LuCoSn4 (Cmmm)

The starting structure is that of LuNiSn4 (Cmmm), with Ni replaced by Co.

VASP relaxed the atoms and the lattice in PBE, with PBE PAW potentials (Co, Sn_d, Lu_3), a 520 eV cutoff, Gaussian smearing of 0.1 eV and 6×6×6 k-points along the computed cell's own vectors. The spins are collinear and spin–orbit coupling is left out, so no moment has an orbital part. An atom's moment is the part within a sphere round it, so the atoms' moments needn't add up to the cell's.

Computing times, on virtual CPUs of a shared Intel Xeon server
Method | k-points | Work | Runs | Total CPU time
PBE (VASP) | 6×6×6 | 1 cell of 12 atoms, relaxed | 7 | 13 h
A total includes any relaxation, mostly from another method's geometry, and further runs for band edges, spin states, other properties or references, whose cells and meshes can differ.

A machine-learned potential finds that the relaxed structure, once disturbed, distorts and gains about 23 meV per atom or more. The PBE formation energy is against the pure elements, each relaxed by the same method, and has no fitted corrections. In a test on known compounds, such values lay typically 0.05 eV per atom from measured enthalpies, and over 0.18 in one case of ten. It doesn't show whether the crystal is stable against other compounds.

Property | Method and value
Net spin moment of the 12-atom cell | PBE gives 0.00 μB
Formation energy | PBE gives −0.258 eV/atom
Volume | PBE gives 22.85 Å³ per atom

In PBE the state given has no atom with a moment of 0.1 μB or more, and no gap or one of under 0.1 eV. Its spins started with sizes of 2.5 μB on Co. The crystal was first relaxed from a start with parallel spins, and two other patterns of signs were then tried at that geometry. Both ended with much the same moments as the first. An order that wasn't tried may lie lower. The relaxation kept the symmetry of the atoms and their starting spins. Any distortions of under 0.02 Å were then averaged out.

The crystal is orthorhombic (Cmmm). Its 12-atom cell in JSON:
{"lattice_angstrom": [[4.3746, 0.0, 0.0], [0.0, 0.0, 4.3871], [2.1873, -14.2867, 0.0]], "species": ["Co", "Co", "Sn", "Sn", "Sn", "Sn", "Sn", "Sn", "Sn", "Sn", "Lu", "Lu"], "fractional": [[0.0508, 0.5, 0.8984], [0.9492, 0.5, 0.1016], [0.5, 0.5, 0.0], [0.0, 0.0, 0.0], [0.214, 0.5, 0.5719], [0.786, 0.5, 0.4281], [0.6094, 0.5, 0.7813], [0.3906, 0.5, 0.2187], [0.1092, 0.0, 0.7816], [0.8908, 0.0, 0.2184], [0.3061, 0.0, 0.3878], [0.6939, 0.0, 0.6122]]}

Spin moments in μB, in the same order of atoms:
PBE: 0.00 0.00 0.00 0.00 0.00 0.00 0.00 0.00 0.00 0.00 0.00 0.00